Relaxed structures: AuAgGa4

In AuAgGa4, every Ag atom was replaced by Cu, Zn or Cd. Each began in the structure of AuAgGa4, and the atoms and the lattice relaxed within its symmetry.

AuCuGa4 (Pmn21), held on the lattice of AuAgGa4, relaxed in PBEsol (GPAW):
{"group": "Pmn2_1", "cell": {"a": 3.566, "b": 7.006, "c": 8.446}, "sites": [["Au", "2a", 0, 0.4794, 0.847], ["Cu", "2a", 0, 0.997, 0.6557], ["Ga", "2a", 0, 0.0898, 0.947], ["Ga", "2a", 0, 0.2027, 0.3456], ["Ga", "2a", 0, 0.6362, 0.5648], ["Ga", "2a", 0, 0.7097, 0.14]]}
